Cu6SnTeSe4S4 (Imm2)

This crystal was built from Cu6SnWSe8 (F-43m) by replacing 50% of the Se by S in an ordered pattern, then replacing W by Te.

How was it computed?
Our DFT code relaxed the cell in r2SCAN, with our DFT code's soft PAW datasets, plane waves to 500 eV, Gaussian smearing of 0.1 eV. A copy was also relaxed with PBEsol (our DFT code) and the machine-learned potential PET-MAD-S 1.6.

Computing times, on virtual CPUs of a shared AMD EPYC server
Method | k-points | One run
r2SCAN (our DFT code) | 5×5×5 | 3.3 min on 1 CPU
PBEsol (our DFT code) | 5×5×5 | 1.9 min on 1 CPU
r2SCAN+rVV10 (our DFT code) | 5×5×5 | 63 s on 2 CPUs
HSE06 (our DFT code) | 5×5×5 | 2.5 min on 12 CPUs
PET-MAD-S 1.6 | n/a | under 1 s on 1 CPU
One run is the wall time to compute the 16-atom cell from scratch, at fixed geometry with those k-points, plus any analysis of its bands, orbitals and charges, which differs between methods.

A machine-learned potential finds that this structure, once disturbed, distorts and gains at least 5 meV per atom. The formation energy's elemental references include the S8 molecule. The density of states is a broadened average over interpolated bands, and can be 20% or more from the value at the Fermi level itself.

What does the calculation predict?
Method | Formation energy (eV/atom) | Volume per atom (Å³) | Density of states within 0.4 eV of E_F (states/eV per atom) | Highest phonon at Γ (cm⁻¹)
r2SCAN | −0.169 | 20.98 | 0.29 | 352
PBEsol | −0.117 | 19.99 | 0.37 | 349
PET-MAD-S 1.6 | −0.174 | 21.01 | n/a | 364

It has no band gap in r2SCAN, and the states at the Fermi level are mainly Se p, Cu d and S p. VdW-DF2 in the program VASP disagrees on the volume per atom, giving 24.49 Å³.

What is known of its stability?
At 0 K, r2SCAN finds a vibration that is very soft or unstable.

Where are the atoms?
data_Cu6SnTeSe4S4
_symmetry_space_group_name_H-M 'Imm2'
_symmetry_Int_Tables_number 44
_cell_length_a 7.758
_cell_length_b 7.856
_cell_length_c 11.014
_cell_angle_alpha 90
_cell_angle_beta 90
_cell_angle_gamma 90
loop_
_atom_site_label
_atom_site_fract_x
_atom_site_fract_y
_atom_site_fract_z
Cu1 0.2179 0.2584 0.0082
Cu2 0 0 0.2606
Cu3 0 0 0.7161
S1 0.2539 0 0.6291
Se1 0 0.2321 0.3984
S2 0.227 0 0.1196
Se2 0 0.3463 0.8578
Sn1 0 0.5 0.2708
Te1 0 0 0.9599